Relaxed structures: Hg2ZnTe3

In Hg2ZnTe3, one Hg atom in 8 was replaced by Li or Cd. All runs used one cell of 24 atoms, in which the atoms and the lattice relaxed.

Hg2ZnTe3 (C2), relaxed in r2SCAN:
{"group": "C2", "cell": {"a": 7.397, "b": 4.868, "c": 10.329, "beta": 94.59}, "sites": [["Hg", "4c", 0.1513, 0.84, 0.1732], ["Te", "2a", 0, 0.4742, 0], ["Te", "4c", 0.2444, 0.7201, 0.6457], ["Zn", "2b", 0, 0.4056, 0.5]]}

Li substituting for Hg in Hg2ZnTe3 (C2), 1 in 8, relaxed in r2SCAN:
24
Lattice="7.3728 4.738 -0.1308 -7.3791 4.7549 0.2279 -0.2236 -4.6449 10.1814" pbc="T T T"
Te -0.013 2.215 0.03
Te 3.671 4.576 -0.015
Te -3.776 4.579 0.191
Hg -2.489 1.594 1.826
Hg 1.225 3.806 1.883
Hg -2.584 6.324 1.911
Li -5.907 3.614 2.008
Te 5.523 3.509 3.444
Te 1.708 1.041 3.466
Te 1.797 5.867 3.585
Te -1.889 3.52 3.664
Zn 3.602 4.422 5.047
Zn -0.047 2.073 5.116
Zn -3.841 4.56 5.188
Zn -0.128 6.805 5.186
Te 1.611 -1.193 6.538
Te 5.286 1.165 6.501
Te -2.066 1.185 6.63
Te 1.635 3.572 6.629
Hg 2.173 1.682 8.513
Hg -1.359 4.006 8.503
Hg -1.326 -0.522 8.609
Hg -5.086 1.647 8.561
Te -0.259 2.27 10.244

Li substituting for Hg in Hg2ZnTe3 (C2), 1 in 8, relaxed in PBE:
24
Lattice="7.4895 4.778 -0.1152 -7.4983 4.7997 0.2293 -0.216 -4.668 10.1761" pbc="T T T"
Te -0.018 2.233 0.036
Te 3.73 4.611 -0.002
Te -0.035 6.979 0.089
Te -3.844 4.618 0.205
Hg -2.512 1.607 1.824
Hg 1.285 3.822 1.892
Hg -2.596 6.371 1.923
Li -5.993 3.642 1.999
Te 1.737 1.038 3.452
Te 5.62 3.557 3.456
Te 1.831 5.931 3.593
Te -1.909 3.562 3.671
Zn -0.026 2.08 5.122
Zn 3.672 4.463 5.066
Zn -3.893 4.598 5.186
Zn -0.121 6.862 5.194
Te 1.632 -1.177 6.524
Te 5.368 1.198 6.496
Te -2.098 1.232 6.624
Te 1.659 3.631 6.63
Hg 2.198 1.719 8.535
Hg -1.391 4.062 8.52
Hg -1.369 -0.49 8.635
Hg -5.201 1.682 8.574

Cd substituting for Hg in Hg2ZnTe3 (C2), 1 in 8, relaxed in r2SCAN:
24
Lattice="7.423 4.7484 -0.1956 -7.4539 4.8022 0.298 -0.3024 -4.6663 10.2405" pbc="T T T"
Te 3.689 4.629 -0.044
Te -0.024 2.226 0.067
Te -3.77 4.606 0.262
Hg 1.126 4.041 1.738
Hg -2.573 1.636 1.885
Cd -6.036 3.789 2.043
Hg -2.638 6.415 1.955
Te 5.491 3.525 3.453
Te 1.734 1.08 3.553
Te 1.736 5.932 3.603
Te -1.943 3.526 3.735
Zn 3.558 4.4 5.066
Zn -0.156 2.023 5.165
Zn -0.199 6.847 5.218
Zn -3.91 4.487 5.283
Te 5.294 1.144 6.469
Te 1.609 -1.26 6.585
Te 1.564 3.563 6.622
Te -2.146 1.155 6.723
Hg -1.345 -0.71 8.496
Hg 2.233 1.703 8.469
Hg -1.424 4.095 8.588
Hg -5.214 1.665 8.731
Te -0.385 2.309 10.314

Cd substituting for Hg in Hg2ZnTe3 (C2), 1 in 8, relaxed in PBE:
24
Lattice="7.5316 4.7973 -0.1859 -7.5665 4.8579 0.303 -0.3008 -4.7018 10.2661" pbc="T T T"
Te 3.747 4.686 -0.032
Te -0.02 2.257 0.078
Te -0.083 7.057 0.096
Te -3.823 4.658 0.273
Hg 1.172 4.101 1.737
Hg -2.588 1.668 1.887
Cd -6.114 3.842 2.05
Hg -2.648 6.487 1.966
Te 5.571 3.573 3.478
Te 1.767 1.097 3.564
Te 1.768 6.009 3.631
Te -1.966 3.578 3.759
Zn 3.611 4.428 5.098
Zn -0.153 2.025 5.181
Zn -0.203 6.912 5.239
Zn -3.97 4.521 5.301
Te 5.365 1.168 6.481
Te 1.625 -1.262 6.593
Te 1.573 3.618 6.64
Te -2.183 1.184 6.734
Hg -1.376 -0.706 8.519
Hg 2.249 1.744 8.511
Hg -1.466 4.16 8.633
Hg -5.317 1.695 8.767
